Relaxed structures: Pt2Bi3Sb

In Pt2Bi3Sb, one Sb atom in 4 was replaced by Al, Cd or Pb. All runs used one cell of 24 atoms, in which the atoms and the lattice relaxed.

Al substituting for Sb in Pt2Bi3Sb (R-3), 1 in 4, relaxed in PBEsol:
{"group": "R3", "cell": {"a": 9.242, "c": 23.706}, "sites": [["Al", "3a", 0, 0, 0.0634], ["Bi", "9b", 0.0079, 0.249, 0.1865], ["Bi", "9b", 0.0169, 0.2597, 0.6873], ["Bi", "9b", 0.0864, 0.6735, 0.9806], ["Bi", "9b", 0.091, 0.678, 0.479], ["Pt", "3a", 0, 0, 0.2516], ["Pt", "3a", 0, 0, 0.749], ["Pt", "9b", 0.0003, 0.4994, 0.2491], ["Pt", "9b", 0.0106, 0.5065, 0.7497], ["Sb", "3a", 0, 0, 0.4364], ["Sb", "3a", 0, 0, 0.5602], ["Sb", "3a", 0, 0, 0.9428]]}

Cd substituting for Sb in Pt2Bi3Sb (R-3), 1 in 4, relaxed in PBEsol:
{"group": "R3", "cell": {"a": 9.311, "c": 23.637}, "sites": [["Bi", "9b", 0.0083, 0.2513, 0.1859], ["Bi", "9b", 0.0165, 0.2607, 0.6875], ["Bi", "9b", 0.0877, 0.6706, 0.9797], ["Bi", "9b", 0.0921, 0.6775, 0.4787], ["Cd", "3a", 0, 0, 0.0651], ["Pt", "3a", 0, 0, 0.2498], ["Pt", "3a", 0, 0, 0.7483], ["Pt", "9b", 0.1672, 0.3349, 0.5827], ["Pt", "9b", 0.1714, 0.8267, 0.0838], ["Sb", "3a", 0, 0, 0.4398], ["Sb", "3a", 0, 0, 0.5633], ["Sb", "3a", 0, 0, 0.9392]]}

Pb substituting for Sb in Pt2Bi3Sb (R-3), 1 in 4, relaxed in PBEsol:
{"group": "R3", "cell": {"a": 9.354, "c": 23.515}, "sites": [["Bi", "9b", 0.0076, 0.7552, 0.188], ["Bi", "9b", 0.0079, 0.7549, 0.6873], ["Bi", "9b", 0.0872, 0.4117, 0.9792], ["Bi", "9b", 0.0884, 0.4132, 0.4794], ["Pb", "3a", 0, 0, 0.9368], ["Pt", "3a", 0, 0, 0.2508], ["Pt", "3a", 0, 0, 0.75], ["Pt", "9b", 0.0001, 0.5004, 0.7505], ["Pt", "9b", 0.0097, 0.5043, 0.2492], ["Sb", "3a", 0, 0, 0.0641], ["Sb", "3a", 0, 0, 0.4372], ["Sb", "3a", 0, 0, 0.5607]]}
